Relaxed structures: Y6BS5

Films of Y6BS5 were cut with (010) or (100) faces. Each has the bulk's composition, and bare surfaces. Indices refer to the conventional cell of the ordered crystal (C2/m). On the cubic axes of the simpler crystal in which B and S aren't told apart, (010) is of the type {110} and (100) is of the type {111}. The in-plane lattice was held at the bulk's, and all atoms relaxed.

The (010) surface of Y6BS5 (C2/m), 11.6 Å film, relaxed in r2SCAN:
24
Lattice="6.7642 0.0002 0 -2.2551 6.3796 0 0 0 22.7453" pbc="T T F"
S 0 0 6.439
S 2.255 3.19 6.443
Y 4.579 1.69 6.782
Y -0.07 4.689 6.782
Y 1.019 1.675 8.406
B -1.128 3.19 8.417
Y 3.49 4.705 8.406
S 3.382 0 8.462
Y 4.569 1.688 10.321
Y -0.06 4.692 10.321
S 0 0 10.38
S 2.255 3.19 10.442
S 3.382 0 12.303
Y 1.068 1.502 12.424
S -1.128 3.19 12.366
Y 3.441 4.877 12.424
B 0 0 14.328
Y 4.617 1.515 14.339
S 2.255 3.19 14.283
Y -0.108 4.865 14.339
Y 1.058 1.5 15.964
Y 3.451 4.88 15.964
S 3.382 0 16.303
S -1.128 3.19 16.306

The (010) surface of Y6BS5 (C2/m), 11.6 Å film, relaxed in PBEsol:
24
Lattice="6.6753 0 0 -2.2257 6.2956 0 0 0 22.7453" pbc="T T F"
S 0 0 6.489
S 2.225 3.148 6.488
Y 4.513 1.661 6.826
Y -0.064 4.634 6.826
Y 1.021 1.645 8.448
Y 3.429 4.65 8.448
S 3.338 0 8.499
B -1.113 3.148 8.458
Y 4.501 1.655 10.346
Y -0.052 4.64 10.346
S 0 0 10.389
S 2.225 3.148 10.453
S 3.338 0 12.292
Y 1.061 1.492 12.399
S -1.113 3.148 12.356
Y 3.388 4.803 12.399
S 2.225 3.148 14.247
B 0 0 14.288
Y 4.542 1.502 14.298
Y -0.092 4.793 14.298
Y 1.049 1.487 15.919
Y 3.4 4.809 15.919
S 3.338 0 16.258
S -1.113 3.148 16.257

The (100) surface of Y6BS5 (C2/m), 9.4 Å film, relaxed in r2SCAN:
36
Lattice="6.7642 0 0 0 11.71 0 0 0 22.2693" pbc="T T F"
Y 2.186 4.105 6.621
Y 5.686 5.855 6.624
Y 2.186 7.605 6.621
S 1.163 2.045 7.925
S 1.163 9.665 7.925
S 4.49 3.888 7.973
B 1.055 5.855 7.973
S 4.49 7.822 7.973
S 4.61 0 8.068
Y 0.136 0 9.463
Y 0.028 3.981 9.501
Y 3.266 5.855 9.54
Y 0.028 7.729 9.501
Y 3.365 1.781 9.56
Y 3.365 9.929 9.56
B 2.255 0 11.135
S 5.637 1.957 11.135
S 2.255 3.866 11.135
S 5.637 5.855 11.135
S 2.255 7.844 11.135
S 5.637 9.753 11.135
Y 1.145 1.781 12.709
Y 1.244 5.855 12.73
Y 1.145 9.929 12.709
Y 4.375 0 12.806
Y 4.482 3.981 12.768
Y 4.482 7.729 12.768
S 6.665 0 14.201
S 3.347 2.045 14.344
S 0.02 3.888 14.297
B 3.456 5.855 14.297
S 0.02 7.822 14.297
S 3.347 9.665 14.344
Y 2.324 4.105 15.648
Y 5.589 5.855 15.646
Y 2.324 7.605 15.648

The (100) surface of Y6BS5 (C2/m), 9.4 Å film, relaxed in PBEsol:
36
Lattice="6.6753 0 0 0 11.5538 0 0 0 22.2693" pbc="T T F"
Y 2.152 4.024 6.693
Y 5.623 5.777 6.701
Y 2.152 7.53 6.693
S 1.131 2.002 7.954
S 4.436 3.824 7.998
B 1.049 5.777 8.014
S 4.436 7.73 7.998
S 1.131 9.551 7.954
S 4.544 0 8.077
Y 0.115 0 9.5
Y 0.022 3.911 9.548
Y 0.022 7.643 9.548
Y 3.326 1.774 9.575
Y 3.241 5.777 9.578
Y 3.326 9.78 9.575
B 2.226 0 11.135
S 5.563 1.917 11.135
S 2.226 3.808 11.135
S 5.563 5.777 11.135
S 2.226 7.746 11.135
S 5.563 9.637 11.135
Y 1.126 1.774 12.694
Y 4.429 3.911 12.721
Y 1.211 5.777 12.691
Y 4.429 7.643 12.721
Y 1.126 9.78 12.694
Y 4.337 0 12.77
S 6.583 0 14.192
S 3.32 2.002 14.316
S 0.016 3.824 14.271
B 3.402 5.777 14.255
S 0.016 7.73 14.271
S 3.32 9.551 14.316
Y 2.299 4.024 15.576
Y 5.504 5.777 15.568
Y 2.299 7.53 15.576
